Relaxed structures: ZrVC2

One point defect at a time was put into strained ZrVC2: C vacancy (next to 2 V and 4 Zr); C vacancy (next to 4 V and 2 Zr). The perfect cell has 32 atoms. Its lattice was held, and the atoms relaxed.

ZrVC2 (P4/mmm), under +1.5% of biaxial strain in the (001) plane, relaxed in PBEsol:
{"group": "P4/mmm", "cell": {"a": 3.191, "c": 4.352}, "sites": [["C", "1b", 0, 0, 0.5], ["C", "1c", 0.5, 0.5, 0], ["V", "1a", 0, 0, 0], ["Zr", "1d", 0.5, 0.5, 0.5]]}

A neutral C vacancy (next to 2 V and 4 Zr) in ZrVC2 (P4/mmm), under +1.5% of biaxial strain in the (001) plane, 32-atom cell, relaxed in PBEsol:
{"group": "I4/mmm", "cell": {"a": 9.025, "c": 8.703}, "sites": [["C", "2a", 0, 0, 0], ["C", "4c", 0, 0.5, 0], ["C", "8h", 0.2488, 0.2488, 0.5], ["C", "16n", 0, 0.2458, 0.2503], ["V", "4d", 0, 0.5, 0.25], ["V", "4e", 0, 0, 0.2291], ["V", "8f", 0.25, 0.25, 0.25], ["Zr", "8i", 0, 0.2522, 0], ["Zr", "8j", 0, 0.2533, 0.5]]}

A neutral C vacancy (next to 4 V and 2 Zr) in ZrVC2 (P4/mmm), under +1.5% of biaxial strain in the (001) plane, 32-atom cell, relaxed in PBEsol:
{"group": "I4/mmm", "cell": {"a": 9.025, "c": 8.703}, "sites": [["C", "2b", 0, 0, 0.5], ["C", "4c", 0, 0.5, 0], ["C", "8h", 0.248, 0.248, 0.5], ["C", "16n", 0, 0.2489, 0.2417], ["V", "8i", 0, 0.2797, 0], ["V", "8j", 0, 0.2457, 0.5], ["Zr", "4d", 0, 0.5, 0.25], ["Zr", "4e", 0, 0, 0.2486], ["Zr", "8f", 0.25, 0.25, 0.25]]}
